Monoclinic FeCo6Ni2 from first principles

This crystal was derived from FeCo6Pd2 (C2/m; itself made from Co2Pd by substitution) by replacing Pd by Ni.

How was it computed?
The geometry is from r2SCAN (VASP, 450 eV cutoff) under symmetry constraints. Values from PBEsol (VASP) and the machine-learned potential MACE-MPA-0 follow a separate relaxation.

Computing times, on virtual CPUs of a shared Intel Xeon server
Method | k-points | One run
r2SCAN (VASP) | 11×11×11 | not given
PBEsol (VASP) | 11×11×11 | not given
MACE-MPA-0 | n/a | under 1 s on 1 CPU
PBEsol+DMFT (w2dynamics) | 14×14×14 | 38 min on 16 CPUs
One run is the wall time to compute the 9-atom cell from scratch, at fixed geometry with those k-points, plus any analysis of its bands, orbitals and charges, which differs between methods. DMFT's k-points and times are for primitive cells, which can have fewer atoms, and one run covers its bands and all the iterations of its loop.

r2SCAN tends to overstate a metal's moments. The density of states is a broadened average over interpolated bands, and can be 20% or more from the value at the Fermi level itself. The spins were started parallel, and another order may lie lower.

What does the calculation predict?
Property | Method and value
Formation energy (eV/atom) | r2SCAN gives −0.026, PBEsol gives 0.003, MACE-MPA-0 gives 0.007
Spin moment per atom (μB) | r2SCAN gives 1.67, PBEsol gives 1.49
Volume per atom (Å³) | r2SCAN gives 10.80, PBEsol gives 10.46, MACE-MPA-0 gives 11.06
Bulk modulus (GPa) | MACE-MPA-0 gives 185
Density of states within 0.4 eV of E_F (states/eV per atom) | r2SCAN gives 0.84, PBEsol gives 1.08

It has no band gap in r2SCAN, and the states at the Fermi level are mainly Co d and Ni d. Dynamical mean-field theory (PBEsol+DMFT in w2dynamics; U = 7.3 eV and J = 0.88 eV on Co d; U = 6.6 eV and J = 0.82 eV on Fe d; U = 8.5 eV and J = 0.93 eV on Ni d) describes the paramagnet at 600 K. Such results depend on U and J. The paramagnet is a metal whose carriers scatter off the localised d electrons of Fe, so no mass enhancement is given. It has unscreened d moments of up to 2.1 μB.

What is known of its stability?
At 0 K, MACE-MPA-0 finds no imaginary vibration in a supercell of 36 atoms.

Where are the atoms?
The crystal is monoclinic (C2/m). Its primitive cell in fractional coordinates:
a, b, c = 2.487, 6.593, 6.535 Å; α, β, γ = 68.78°, 100.97°, 100.87°
Fe 0 0 0
Co 0.1109 0.6683 0.5535
Co 0.5571 0.3417 0.7725
Co 0.4429 0.6583 0.2275
Co 0.8891 0.3317 0.4465
Co 0.7775 0.6656 0.8893
Co 0.2225 0.3344 0.1107
Ni 0.3335 0.0009 0.6661
Ni 0.6665 0.9991 0.3339